Relaxed structures: Sn5Ge7

One point defect at a time was put into Sn5Ge7: Ge vacancy (site 2 of 4); Sn vacancy (site 2 of 4); Sn vacancy (site 4 of 4). The perfect cell has 24 atoms. Its lattice was held, and the atoms relaxed.

Sn5Ge7 (P2), relaxed in r2SCAN:
{"group": "P2", "cell": {"a": 6.055, "b": 6.066, "c": 9.555, "beta": 108.31}, "sites": [["Ge", "1d", 0.5, 0.7282, 0.5], ["Ge", "2e", 0.1778, 0.7439, 0.8313], ["Ge", "2e", 0.3453, 0.2568, 0.1737], ["Ge", "2e", 0.3465, 0.5098, 0.6717], ["Sn", "1a", 0, 0.4949, 0], ["Sn", "1b", 0, 0.273, 0.5], ["Sn", "1c", 0.5, 0.0073, 0], ["Sn", "2e", 0.1735, 0.9878, 0.3322]]}

Sn5Ge7 (P2), relaxed in PBEsol:
{"group": "P2", "cell": {"a": 6.044, "b": 6.052, "c": 9.538, "beta": 108.36}, "sites": [["Ge", "1d", 0.5, 0.7278, 0.5], ["Ge", "2e", 0.1781, 0.7439, 0.8315], ["Ge", "2e", 0.3449, 0.2565, 0.1741], ["Ge", "2e", 0.3468, 0.51, 0.672], ["Sn", "1a", 0, 0.4948, 0], ["Sn", "1b", 0, 0.2737, 0.5], ["Sn", "1c", 0.5, 0.008, 0], ["Sn", "2e", 0.1732, 0.9874, 0.3324]]}

A neutral Ge vacancy (site 2 of 4) in Sn5Ge7 (P2), 24-atom cell, relaxed in r2SCAN:
23
Lattice="-6.0552 6.0655 0.0088 -6.0552 -6.0655 0.0088 3.0145 0 9.067" pbc="T T T"
Sn -8.921 0.088 0.074
Ge -1.556 -1.54 1.433
Ge -4.423 1.55 1.536
Ge -4.344 -4.36 1.573
Ge -7.402 -1.468 1.656
Sn -0.002 0.117 2.859
Ge -2.901 3.049 2.863
Ge -2.897 -2.915 3.047
Sn -5.742 -0.035 3.328
Ge -1.552 1.636 4.379
Ge -7.467 1.7 4.49
Sn -4.476 4.487 4.476
Sn -3.27 -0.057 5.623
Sn -5.977 -2.831 5.854
Ge -6.092 3.061 6.048
Sn -8.952 0.151 6.062
Ge -1.561 -1.458 7.288
Ge -4.567 1.566 7.383
Ge -4.519 -4.405 7.487
Ge -7.45 -1.427 7.583
Sn -0.025 0.041 8.908
Sn -2.929 -2.937 9.039
Sn -2.98 3.014 8.989

A neutral Ge vacancy (site 2 of 4) in Sn5Ge7 (P2), 24-atom cell, relaxed in PBEsol:
23
Lattice="-6.0436 6.052 0.0058 -6.0436 -6.052 0.0058 3.0132 0 9.0499" pbc="T T T"
Sn -8.907 0.106 0.082
Ge -1.566 -1.541 1.431
Ge -4.43 1.527 1.545
Ge -4.321 -4.313 1.602
Ge -7.397 -1.47 1.652
Sn -0.01 0.13 2.845
Ge -2.895 3.019 2.858
Ge -2.952 -2.811 3.13
Sn -5.727 -0.084 3.342
Ge -1.55 1.63 4.413
Ge -7.448 1.703 4.445
Sn -4.468 4.475 4.464
Sn -3.281 -0.15 5.551
Sn -5.902 -2.747 5.764
Ge -6.073 3.028 6.043
Sn -8.918 0.157 6.051
Ge -1.549 -1.461 7.267
Ge -4.527 1.523 7.337
Ge -4.517 -4.366 7.446
Ge -7.414 -1.432 7.568
Sn -0.017 0.051 8.878
Sn -2.918 -2.936 9.022
Sn -2.975 2.995 8.963

A neutral Sn vacancy (site 2 of 4) in Sn5Ge7 (P2), 24-atom cell, relaxed in r2SCAN:
23
Lattice="-6.0552 6.0655 0.0088 -6.0552 -6.0655 0.0088 3.0145 0 9.067" pbc="T T T"
Sn -6.087 -3.002 0.034
Sn -3.028 -0.062 0.004
Ge -7.99 -1.491 1.265
Ge -4.299 -4.538 1.4
Ge -1.502 -1.544 1.614
Ge -4.532 1.494 1.557
Sn -6.312 0.003 2.867
Ge -3.001 2.964 2.923
Ge -2.959 -3.08 2.967
Sn 0.073 0.134 2.996
Sn -4.641 -1.649 4.471
Ge -7.576 1.653 4.547
Ge -1.52 1.677 4.538
Sn -4.455 4.417 4.613
Sn -3.114 0.134 6.08
Ge -6.137 2.986 6.117
Ge -6.095 -3.101 6.162
Sn -8.839 0.003 6.227
Ge -4.564 -4.572 7.528
Ge -1.539 -1.544 7.461
Ge -4.797 1.528 7.684
Ge -7.161 -1.491 7.829
Sn -3.009 3.064 9.051

A neutral Sn vacancy (site 2 of 4) in Sn5Ge7 (P2), 24-atom cell, relaxed in PBEsol:
23
Lattice="-6.0436 6.052 0.0058 -6.0436 -6.052 0.0058 3.0132 0 9.0499" pbc="T T T"
Sn -3.022 -0.066 0.003
Sn -6.073 -3 0.095
Ge -8.054 -1.414 1.188
Ge -10.214 1.413 1.286
Ge -1.469 -1.549 1.618
Ge -4.53 1.512 1.55
Sn -6.315 -0.002 2.834
Ge -2.957 -3.106 2.92
Ge -2.99 2.99 2.896
Sn 0.107 0.162 2.975
Sn -4.618 -1.652 4.436
Ge -7.559 1.656 4.534
Ge -1.515 1.696 4.528
Sn -4.456 4.4 4.626
Sn -3.137 0.162 6.08
Ge -6.117 2.946 6.141
Ge -6.084 -3.062 6.166
Sn -8.803 -0.002 6.233
Ge -1.562 -1.549 7.437
Ge -4.545 -4.539 7.511
Ge -4.904 1.413 7.781
Ge -7.064 -1.414 7.88
Sn -3.001 3.052 8.967

A neutral Sn vacancy (site 4 of 4) in Sn5Ge7 (P2), 24-atom cell, relaxed in r2SCAN:
23
Lattice="-6.0552 6.0655 0.0088 -6.0552 -6.0655 0.0088 3.0145 0 9.067" pbc="T T T"
Sn -9.081 -0.033 0.013
Sn -3.029 -0.033 0.004
Sn -6.055 3.07 0.009
Ge -4.482 -4.3 1.37
Ge -7.618 -1.76 1.441
Ge -1.544 -1.526 1.603
Ge -4.516 1.52 1.569
Sn -6.178 -0.045 2.944
Sn 0.014 0.197 2.91
Ge -2.95 -3.093 2.966
Ge -2.989 2.953 2.989
Sn -4.548 -1.664 4.542
Ge -7.569 1.599 4.53
Sn -4.548 4.505 4.542
Ge -1.527 1.599 4.555
Ge -6.146 -3.093 6.119
Sn -2.918 -0.045 6.14
Ge -6.107 2.953 6.096
Sn -9.11 0.197 6.175
Ge -7.552 -1.526 7.482
Ge -4.58 1.52 7.515
Ge -1.478 -1.76 7.644
Ge -4.614 -4.3 7.714

A neutral Sn vacancy (site 4 of 4) in Sn5Ge7 (P2), 24-atom cell, relaxed in PBEsol:
23
Lattice="-6.0436 6.052 0.0058 -6.0436 -6.052 0.0058 3.0132 0 9.0499" pbc="T T T"
Sn -6.044 3.065 0.006
Sn -9.066 -0.036 0.086
Ge -4.532 -4.148 1.246
Ge -7.516 -1.922 1.291
Ge -1.54 -1.486 1.605
Ge -4.49 1.498 1.571
Ge -2.956 -3.073 2.93
Sn -6.196 -0.098 2.867
Sn 0.05 0.254 2.86
Ge -2.957 2.939 2.988
Sn -4.537 -1.64 4.531
Ge -7.563 1.574 4.48
Sn -4.537 4.513 4.531
Ge -1.511 1.574 4.582
Ge -6.118 -3.073 6.131
Ge -6.117 2.939 6.073
Sn -2.878 -0.098 6.194
Sn -9.124 0.254 6.201
Ge -7.534 -1.486 7.457
Ge -4.584 1.498 7.491
Ge -4.542 -4.148 7.816
Ge -1.558 -1.922 7.77
Sn -0.008 -0.036 8.975
